Relaxed structures: MoTaS3Se

In MoTaS3Se, one Se atom in 4 was replaced by As or I. All runs used one cell of 24 atoms, in which the atoms and the lattice relaxed.

As substituting for Se in MoTaS3Se (P3m1), 1 in 4, relaxed in PBE+D3(BJ) (VASP):
{"group": "P3m1", "cell": {"a": 6.522, "c": 12.028}, "sites": [["As", "1a", 0, 0, 0.8876], ["Mo", "1b", "1/3", "2/3", 0.7424], ["Mo", "3d", 0.3316, 0.1658, 0.7419], ["S", "1a", 0, 0, 0.6181], ["S", "1b", "1/3", "2/3", 0.1206], ["S", "1b", "1/3", "2/3", 0.3827], ["S", "3d", 0.0012, 0.5006, 0.6181], ["S", "3d", 0.3311, 0.1656, 0.1204], ["S", "3d", 0.3341, 0.167, 0.3836], ["Se", "3d", 0.5002, 0.0004, 0.8831], ["Ta", "1a", 0, 0, 0.2532], ["Ta", "3d", 0.5004, 0.0009, 0.2514]]}

I substituting for Se in MoTaS3Se (P3m1), 1 in 4, relaxed in PBE+D3(BJ) (VASP) (doubtful):
{"group": "P3m1", "cell": {"a": 6.534, "c": 12.124}, "sites": [["I", "1a", 0, 0, 0.9026], ["Mo", "1b", "1/3", "2/3", 0.7406], ["Mo", "3d", 0.3369, 0.1685, 0.7415], ["S", "1a", 0, 0, 0.619], ["S", "1b", "1/3", "2/3", 0.1193], ["S", "1b", "1/3", "2/3", 0.3838], ["S", "3d", 0.3345, 0.1673, 0.3808], ["S", "3d", 0.3354, 0.1677, 0.1226], ["S", "3d", 0.5009, 0.0018, 0.6156], ["Se", "3d", 0.0009, 0.5004, 0.8817], ["Ta", "1a", 0, 0, 0.2523], ["Ta", "3d", 0.006, 0.503, 0.252]]}
